Relaxed structures: La2CuO4

The amount of N in La2CuO4 was varied, by putting it in place of one O atom (6-fold site) in cells of 28 and 14 atoms. In each cell the atoms and the lattice relaxed.

N substituting for O (6-fold site) in La2CuO4 (Cmce), 6.25% N, relaxed in r2SCAN:
28
Lattice="2.658 -6.5964 -0.0061 5.3035 0.0001 5.3775 -5.3297 -0.0004 5.4025" pbc="T T T"
O 1.326 -6.507 1.345
O 2.712 -2.442 2.463
Cu -0.01 -6.594 2.698
La 0.002 -1.83 2.66
Cu 2.632 -0.001 2.709
La 2.655 -4.784 2.75
O 0.013 -4.178 2.913
N 1.316 -0.107 4.037
O 3.99 -0.09 4.02
O -1.353 -0.104 4.06
O -2.682 -4.192 5.177
O 2.587 -4.15 5.195
La 5.302 -4.772 5.317
La -0.005 -4.759 5.354
La -2.662 -1.854 5.443
La 2.639 -1.816 5.419
Cu -5.326 -0.001 5.4
Cu 0.006 0.001 5.371
O -0.075 -2.433 5.618
O 5.307 -2.416 5.551
O -1.333 -6.507 6.727
O 1.312 -6.498 6.734
O 3.958 -6.487 6.742
O 2.637 -2.406 7.902
La -0.03 -1.838 8.04
La 2.622 -4.745 8.115
O 0.038 -4.163 8.275
O 1.307 -0.08 9.43

N substituting for O (6-fold site) in La2CuO4 (Cmce), 6.25% N, relaxed in PBE:
28
Lattice="2.6685 -6.5933 -0.0023 5.3312 -0.0005 5.529 -5.3422 -0.0002 5.5395" pbc="T T T"
O 1.339 -6.447 1.388
O 2.722 -2.468 2.414
La -0.001 -1.84 2.698
Cu -0.004 -6.586 2.77
Cu 5.306 -6.59 2.791
La 2.675 -4.773 2.854
O 0.006 -4.154 3.096
N 1.322 -0.207 4.141
O 4.003 -0.144 4.139
O -1.35 -0.151 4.169
O -2.695 -4.162 5.2
O 2.612 -4.12 5.205
La 5.341 -4.757 5.446
Cu -2.67 -6.593 5.536
Cu 2.695 -6.583 5.504
La 0.009 -4.758 5.458
La -2.664 -1.855 5.619
La 2.659 -1.824 5.601
O 5.35 -2.441 5.839
O -0.066 -2.466 5.883
O -1.325 -6.435 6.901
O 1.332 -6.44 6.92
O 3.991 -6.423 6.923
O 2.647 -2.437 7.992
La -0.02 -1.839 8.22
La 2.641 -4.743 8.37
O 0.033 -4.13 8.636
O 1.323 -0.137 9.681

N substituting for O (6-fold site) in La2CuO4 (Cmce), 12.5% N, relaxed in r2SCAN:
14
Lattice="5.3299 0 -0.0225 -0.0228 0 5.3278 2.665 -6.6067 -0.0113" pbc="T T T"
La 2.669 -1.836 -0.001
O 5.267 -2.41 0.055
O 3.992 -6.556 1.315
O 6.657 -6.571 1.304
O 2.717 -2.41 2.575
La 5.314 -1.836 2.631
Cu 5.298 -6.602 2.662
La 2.647 -4.773 2.677
O 5.386 -4.197 2.72
N 1.315 -0.062 3.99
O 3.98 -0.028 3.979
O 2.575 -4.197 5.238
Cu 2.663 -6.602 5.296
La 5.314 -4.773 5.281

N substituting for O (6-fold site) in La2CuO4 (Cmce), 12.5% N, relaxed in PBE:
14
Lattice="5.3309 0 0.0106 0.0109 0 5.4891 2.6655 -6.6354 0.0053" pbc="T T T"
La 2.686 -1.856 0.073
O 5.288 -2.462 0.308
O 6.666 -6.502 1.386
O 4.001 -6.446 1.38
O 2.714 -2.462 2.453
La 5.316 -1.856 2.687
Cu 5.297 -6.608 2.788
La 2.647 -4.781 2.814
O 5.388 -4.181 3.051
N 1.341 -0.273 4.119
O 4.006 -0.086 4.125
O 2.625 -4.181 5.198
La 5.366 -4.781 5.436
Cu 2.716 -6.608 5.462
